Relaxed structures: RhPtNiAl3

In RhPtNiAl3, one Al atom in 12 (next to 6 Al, 4 Pt and 4 Rh) was replaced by Ga, Ge or Cd. All runs used one cell of 24 atoms, in which the atoms and the lattice relaxed.

RhPtNiAl3 (P4mm), relaxed in r2SCAN (VASP):
{"group": "P4mm", "cell": {"a": 2.931, "c": 9.174}, "sites": [["Al", "1b", 0.5, 0.5, 0.1573], ["Al", "1b", 0.5, 0.5, 0.5192], ["Al", "1b", 0.5, 0.5, 0.8231], ["Ni", "1a", 0, 0, 0.6717], ["Pt", "1a", 0, 0, 0.336], ["Rh", "1a", 0, 0, 0.9928]]}

RhPtNiAl3 (P4mm), relaxed in PBEsol (VASP):
{"group": "P4mm", "cell": {"a": 2.922, "c": 9.198}, "sites": [["Al", "1b", 0.5, 0.5, 0.1569], ["Al", "1b", 0.5, 0.5, 0.5193], ["Al", "1b", 0.5, 0.5, 0.8234], ["Ni", "1a", 0, 0, 0.6719], ["Pt", "1a", 0, 0, 0.336], ["Rh", "1a", 0, 0, 0.9925]]}

Ga substituting for Al (next to 6 Al, 4 Pt and 4 Rh) in RhPtNiAl3 (P4mm), 1 in 12, relaxed in r2SCAN (VASP):
{"group": "I4mm", "cell": {"a": 5.851, "c": 18.461}, "sites": [["Al", "2a", 0, 0, 0.1717], ["Al", "2a", 0, 0, 0.3382], ["Al", "2a", 0, 0, 0.4897], ["Al", "2a", 0, 0, 0.8395], ["Al", "2a", 0, 0, 0.9906], ["Al", "4b", 0, 0.5, 0.1714], ["Al", "4b", 0, 0.5, 0.3387], ["Al", "4b", 0, 0.5, 0.49], ["Ga", "2a", 0, 0, 0.6722], ["Ni", "8c", 0.2498, 0.2498, 0.4141], ["Pt", "8c", 0.2494, 0.2494, 0.0812], ["Rh", "8c", 0.2498, 0.2498, 0.2543]]}

Ga substituting for Al (next to 6 Al, 4 Pt and 4 Rh) in RhPtNiAl3 (P4mm), 1 in 12, relaxed in PBEsol (VASP):
{"group": "I4mm", "cell": {"a": 5.828, "c": 18.529}, "sites": [["Al", "2a", 0, 0, 0.1719], ["Al", "2a", 0, 0, 0.338], ["Al", "2a", 0, 0, 0.4897], ["Al", "2a", 0, 0, 0.8392], ["Al", "2a", 0, 0, 0.9905], ["Al", "4b", 0, 0.5, 0.1716], ["Al", "4b", 0, 0.5, 0.3384], ["Al", "4b", 0, 0.5, 0.4899], ["Ga", "2a", 0, 0, 0.6723], ["Ni", "8c", 0.2498, 0.2498, 0.4141], ["Pt", "8c", 0.2494, 0.2494, 0.0811], ["Rh", "8c", 0.2499, 0.2499, 0.2544]]}

Ge substituting for Al (next to 6 Al, 4 Pt and 4 Rh) in RhPtNiAl3 (P4mm), 1 in 12, relaxed in r2SCAN (VASP):
{"group": "I4mm", "cell": {"a": 5.848, "c": 18.532}, "sites": [["Al", "2a", 0, 0, 0.1712], ["Al", "2a", 0, 0, 0.3384], ["Al", "2a", 0, 0, 0.4889], ["Al", "2a", 0, 0, 0.8412], ["Al", "2a", 0, 0, 0.9912], ["Al", "4b", 0, 0.5, 0.1706], ["Al", "4b", 0, 0.5, 0.339], ["Al", "4b", 0, 0.5, 0.4898], ["Ge", "2a", 0, 0, 0.6735], ["Ni", "8c", 0.2497, 0.2497, 0.4143], ["Pt", "8c", 0.2498, 0.2498, 0.5809], ["Rh", "8c", 0.249, 0.249, 0.754]]}

Ge substituting for Al (next to 6 Al, 4 Pt and 4 Rh) in RhPtNiAl3 (P4mm), 1 in 12, relaxed in PBEsol (VASP):
{"group": "I4mm", "cell": {"a": 5.83, "c": 18.57}, "sites": [["Al", "2a", 0, 0, 0.1713], ["Al", "2a", 0, 0, 0.3383], ["Al", "2a", 0, 0, 0.489], ["Al", "2a", 0, 0, 0.8409], ["Al", "2a", 0, 0, 0.9911], ["Al", "4b", 0, 0.5, 0.1708], ["Al", "4b", 0, 0.5, 0.3388], ["Al", "4b", 0, 0.5, 0.4898], ["Ge", "2a", 0, 0, 0.6737], ["Ni", "8c", 0.2497, 0.2497, 0.4143], ["Pt", "8c", 0.2499, 0.2499, 0.5808], ["Rh", "8c", 0.2491, 0.2491, 0.7541]]}

Cd substituting for Al (next to 6 Al, 4 Pt and 4 Rh) in RhPtNiAl3 (P4mm), 1 in 12, relaxed in r2SCAN (VASP) (doubtful: two programs disagree under PBEsol):
{"group": "I4mm", "cell": {"a": 5.87, "c": 18.686}, "sites": [["Al", "2a", 0, 0, 0.1724], ["Al", "2a", 0, 0, 0.34], ["Al", "2a", 0, 0, 0.4907], ["Al", "2a", 0, 0, 0.8383], ["Al", "2a", 0, 0, 0.9879], ["Al", "4b", 0, 0.5, 0.1731], ["Al", "4b", 0, 0.5, 0.3395], ["Al", "4b", 0, 0.5, 0.4893], ["Cd", "2a", 0, 0, 0.669], ["Ni", "8c", 0.2496, 0.2496, 0.4151], ["Pt", "8c", 0.2436, 0.2436, 0.0752], ["Rh", "8c", 0.2451, 0.2451, 0.2593]]}

Cd substituting for Al (next to 6 Al, 4 Pt and 4 Rh) in RhPtNiAl3 (P4mm), 1 in 12, relaxed in PBEsol (VASP) (doubtful: two programs disagree under PBEsol):
{"group": "I4mm", "cell": {"a": 5.847, "c": 18.745}, "sites": [["Al", "2a", 0, 0, 0.1726], ["Al", "2a", 0, 0, 0.3397], ["Al", "2a", 0, 0, 0.4908], ["Al", "2a", 0, 0, 0.8379], ["Al", "2a", 0, 0, 0.988], ["Al", "4b", 0, 0.5, 0.1732], ["Al", "4b", 0, 0.5, 0.3392], ["Al", "4b", 0, 0.5, 0.4893], ["Cd", "2a", 0, 0, 0.6691], ["Ni", "8c", 0.2496, 0.2496, 0.4149], ["Pt", "8c", 0.2438, 0.2438, 0.0755], ["Rh", "8c", 0.2454, 0.2454, 0.2592]]}
